Relaxed structures: InAl2P2As

In InAl2P2As, one As atom in 8 was replaced by Si, S or Ge. All runs used one cell of 48 atoms, in which the atoms and the lattice relaxed.

InAl2P2As (P63mc), relaxed in r2SCAN:
{"group": "P6_3mc", "cell": {"a": 4.001, "c": 19.87}, "sites": [["Al", "2b", "1/3", "2/3", 0.3299], ["Al", "2b", "1/3", "2/3", 0.6731], ["As", "2b", "1/3", "2/3", 0.55], ["In", "2b", "1/3", "2/3", 0.9954], ["P", "2b", "1/3", "2/3", 0.2098], ["P", "2b", "1/3", "2/3", 0.8668]]}

InAl2P2As (P63mc), relaxed in r2SCAN+D3(BJ)-ATM:
{"group": "P6_3mc", "cell": {"a": 3.987, "c": 19.802}, "sites": [["Al", "2b", "1/3", "2/3", 0.3299], ["Al", "2b", "1/3", "2/3", 0.6731], ["As", "2b", "1/3", "2/3", 0.5501], ["In", "2b", "1/3", "2/3", 0.9953], ["P", "2b", "1/3", "2/3", 0.2098], ["P", "2b", "1/3", "2/3", 0.8668]]}

Si substituting for As in InAl2P2As (P63mc), 1 in 8, spin-polarized, relaxed in r2SCAN:
{"group": "P3m1", "cell": {"a": 7.977, "c": 19.956}, "sites": [["Al", "1a", 0, 0, 0.3256], ["Al", "1a", 0, 0, 0.6712], ["Al", "1c", "2/3", "1/3", 0.17], ["Al", "1c", "2/3", "1/3", 0.8275], ["Al", "3d", 0.0009, 0.5004, 0.3264], ["Al", "3d", 0.1667, 0.3334, 0.8273], ["Al", "3d", 0.167, 0.3341, 0.1694], ["Al", "3d", 0.5004, 0.0007, 0.6708], ["As", "1c", "2/3", "1/3", 0.9498], ["As", "3d", 0.0047, 0.5023, 0.4501], ["As", "3d", 0.1667, 0.3333, 0.9498], ["In", "1a", 0, 0, 0.0048], ["In", "1c", "2/3", "1/3", 0.5036], ["In", "3d", 0.1614, 0.3228, 0.5068], ["In", "3d", 0.5001, 0.0001, 0.0046], ["P", "1a", 0, 0, 0.1328], ["P", "1a", 0, 0, 0.7907], ["P", "1c", "2/3", "1/3", 0.29], ["P", "1c", "2/3", "1/3", 0.6324], ["P", "3d", 0.167, 0.3341, 0.6344], ["P", "3d", 0.1671, 0.3343, 0.2888], ["P", "3d", 0.5002, 0.0004, 0.7904], ["P", "3d", 0.5002, 0.0005, 0.1325], ["Si", "1a", 0, 0, 0.4473]]}

Si substituting for As in InAl2P2As (P63mc), 1 in 8, spin-polarized, relaxed in PBEsol:
{"group": "P3m1", "cell": {"a": 7.958, "c": 19.886}, "sites": [["Al", "1a", 0, 0, 0.3253], ["Al", "1a", 0, 0, 0.671], ["Al", "1c", "2/3", "1/3", 0.1701], ["Al", "1c", "2/3", "1/3", 0.8271], ["Al", "3d", 0.0009, 0.5005, 0.3265], ["Al", "3d", 0.1667, 0.3334, 0.8269], ["Al", "3d", 0.1671, 0.3342, 0.1693], ["Al", "3d", 0.5005, 0.0011, 0.6705], ["As", "1c", "2/3", "1/3", 0.9499], ["As", "3d", 0.0059, 0.5029, 0.4505], ["As", "3d", 0.1667, 0.3333, 0.9499], ["In", "1a", 0, 0, 0.0052], ["In", "1c", "2/3", "1/3", 0.5031], ["In", "3d", 0.1607, 0.3215, 0.507], ["In", "3d", 0.5001, 0.0002, 0.005], ["P", "1a", 0, 0, 0.1329], ["P", "1a", 0, 0, 0.7907], ["P", "1c", "2/3", "1/3", 0.2902], ["P", "1c", "2/3", "1/3", 0.632], ["P", "3d", 0.167, 0.334, 0.6345], ["P", "3d", 0.1671, 0.3343, 0.2889], ["P", "3d", 0.5002, 0.0004, 0.7903], ["P", "3d", 0.5003, 0.0006, 0.1326], ["Si", "1a", 0, 0, 0.4471]]}

S substituting for As in InAl2P2As (P63mc), 1 in 8, relaxed in r2SCAN:
{"group": "P3m1", "cell": {"a": 7.984, "c": 19.886}, "sites": [["Al", "1a", 0, 0, 0.3281], ["Al", "1a", 0, 0, 0.6712], ["Al", "1c", "2/3", "1/3", 0.1695], ["Al", "1c", "2/3", "1/3", 0.8273], ["Al", "3d", 0.0003, 0.5001, 0.6707], ["Al", "3d", 0.1661, 0.3322, 0.1706], ["Al", "3d", 0.1666, 0.3332, 0.8272], ["Al", "3d", 0.501, 0.002, 0.3249], ["As", "1c", "2/3", "1/3", 0.9501], ["As", "3d", 0.1668, 0.3335, 0.9499], ["As", "3d", 0.503, 0.0061, 0.4482], ["In", "1a", 0, 0, 0.0046], ["In", "1c", "2/3", "1/3", 0.5078], ["In", "3d", 0.0001, 0.5001, 0.0051], ["In", "3d", 0.1697, 0.3394, 0.5042], ["P", "1a", 0, 0, 0.1334], ["P", "1a", 0, 0, 0.7902], ["P", "1c", "2/3", "1/3", 0.2891], ["P", "1c", "2/3", "1/3", 0.6347], ["P", "3d", 0.0001, 0.5001, 0.79], ["P", "3d", 0.0007, 0.5003, 0.1341], ["P", "3d", 0.1658, 0.3316, 0.2913], ["P", "3d", 0.1659, 0.3318, 0.6327], ["S", "1a", 0, 0, 0.4478]]}

S substituting for As in InAl2P2As (P63mc), 1 in 8, relaxed in PBEsol:
{"group": "P3m1", "cell": {"a": 7.969, "c": 19.79}, "sites": [["Al", "1a", 0, 0, 0.3286], ["Al", "1a", 0, 0, 0.6708], ["Al", "1c", "2/3", "1/3", 0.169], ["Al", "1c", "2/3", "1/3", 0.827], ["Al", "3d", 0.0007, 0.5003, 0.6703], ["Al", "3d", 0.1659, 0.3318, 0.1705], ["Al", "3d", 0.1666, 0.3332, 0.8268], ["Al", "3d", 0.5011, 0.0021, 0.3241], ["As", "1c", "2/3", "1/3", 0.9504], ["As", "3d", 0.1668, 0.3336, 0.9502], ["As", "3d", 0.5036, 0.0072, 0.4481], ["In", "1a", 0, 0, 0.0048], ["In", "1c", "2/3", "1/3", 0.5085], ["In", "3d", 0.0002, 0.5001, 0.0055], ["In", "3d", 0.1701, 0.3402, 0.5041], ["P", "1a", 0, 0, 0.1334], ["P", "1a", 0, 0, 0.7903], ["P", "1c", "2/3", "1/3", 0.2889], ["P", "1c", "2/3", "1/3", 0.6352], ["P", "3d", 0.0002, 0.5001, 0.79], ["P", "3d", 0.0009, 0.5005, 0.1343], ["P", "3d", 0.1656, 0.3311, 0.2915], ["P", "3d", 0.1658, 0.3317, 0.6325], ["S", "1a", 0, 0, 0.4491]]}

Ge substituting for As in InAl2P2As (P63mc), 1 in 8, spin-polarized, relaxed in r2SCAN:
{"group": "P3m1", "cell": {"a": 7.979, "c": 19.972}, "sites": [["Al", "1a", 0, 0, 0.3239], ["Al", "1a", 0, 0, 0.6713], ["Al", "1c", "2/3", "1/3", 0.1699], ["Al", "1c", "2/3", "1/3", 0.8276], ["Al", "3d", 0.0007, 0.5004, 0.3265], ["Al", "3d", 0.1667, 0.3333, 0.8274], ["Al", "3d", 0.1672, 0.3344, 0.1692], ["Al", "3d", 0.5004, 0.0008, 0.6712], ["As", "1c", "2/3", "1/3", 0.9498], ["As", "3d", 0.0041, 0.5021, 0.4501], ["As", "3d", 0.1666, 0.3332, 0.9499], ["Ge", "1a", 0, 0, 0.4461], ["In", "1a", 0, 0, 0.0048], ["In", "1c", "2/3", "1/3", 0.5038], ["In", "3d", 0.1627, 0.3254, 0.5073], ["In", "3d", 0.5001, 0.0002, 0.0045], ["P", "1a", 0, 0, 0.1328], ["P", "1a", 0, 0, 0.7907], ["P", "1c", "2/3", "1/3", 0.2899], ["P", "1c", "2/3", "1/3", 0.6326], ["P", "3d", 0.1671, 0.3343, 0.6348], ["P", "3d", 0.1674, 0.3349, 0.2885], ["P", "3d", 0.5002, 0.0004, 0.7906], ["P", "3d", 0.5003, 0.0006, 0.1323]]}

Ge substituting for As in InAl2P2As (P63mc), 1 in 8, spin-polarized, relaxed in PBEsol:
{"group": "P3m1", "cell": {"a": 7.961, "c": 19.903}, "sites": [["Al", "1a", 0, 0, 0.3231], ["Al", "1a", 0, 0, 0.6712], ["Al", "1c", "2/3", "1/3", 0.1698], ["Al", "1c", "2/3", "1/3", 0.8274], ["Al", "3d", 0.0007, 0.5003, 0.3264], ["Al", "3d", 0.1667, 0.3333, 0.8272], ["Al", "3d", 0.1673, 0.3346, 0.1689], ["Al", "3d", 0.5006, 0.0012, 0.671], ["As", "1c", "2/3", "1/3", 0.95], ["As", "3d", 0.0051, 0.5026, 0.4505], ["As", "3d", 0.1666, 0.3332, 0.95], ["Ge", "1a", 0, 0, 0.4457], ["In", "1a", 0, 0, 0.0051], ["In", "1c", "2/3", "1/3", 0.5036], ["In", "3d", 0.1621, 0.3243, 0.5077], ["In", "3d", 0.5001, 0.0002, 0.0047], ["P", "1a", 0, 0, 0.1329], ["P", "1a", 0, 0, 0.7908], ["P", "1c", "2/3", "1/3", 0.2901], ["P", "1c", "2/3", "1/3", 0.6322], ["P", "3d", 0.1671, 0.3342, 0.6349], ["P", "3d", 0.1676, 0.3351, 0.2885], ["P", "3d", 0.5002, 0.0005, 0.7906], ["P", "3d", 0.5004, 0.0007, 0.1323]]}

Ge substituting for As in InAl2P2As (P63mc), 1 in 8, spin-polarized, relaxed in r2SCAN+D3(BJ)-ATM:
{"group": "P3m1", "cell": {"a": 7.95, "c": 19.905}, "sites": [["Al", "1a", 0, 0, 0.3237], ["Al", "1a", 0, 0, 0.6713], ["Al", "1c", "2/3", "1/3", 0.17], ["Al", "1c", "2/3", "1/3", 0.8275], ["Al", "3d", 0.0007, 0.5004, 0.3265], ["Al", "3d", 0.1667, 0.3333, 0.8274], ["Al", "3d", 0.1672, 0.3344, 0.1692], ["Al", "3d", 0.5004, 0.0009, 0.6712], ["As", "1c", "2/3", "1/3", 0.9497], ["As", "3d", 0.0044, 0.5022, 0.4501], ["As", "3d", 0.1666, 0.3332, 0.9498], ["Ge", "1a", 0, 0, 0.4459], ["In", "1a", 0, 0, 0.0049], ["In", "1c", "2/3", "1/3", 0.5038], ["In", "3d", 0.1626, 0.3251, 0.5074], ["In", "3d", 0.5001, 0.0002, 0.0046], ["P", "1a", 0, 0, 0.1328], ["P", "1a", 0, 0, 0.7907], ["P", "1c", "2/3", "1/3", 0.29], ["P", "1c", "2/3", "1/3", 0.6325], ["P", "3d", 0.1671, 0.3342, 0.6348], ["P", "3d", 0.1675, 0.3349, 0.2885], ["P", "3d", 0.5002, 0.0004, 0.7906], ["P", "3d", 0.5003, 0.0006, 0.1324]]}
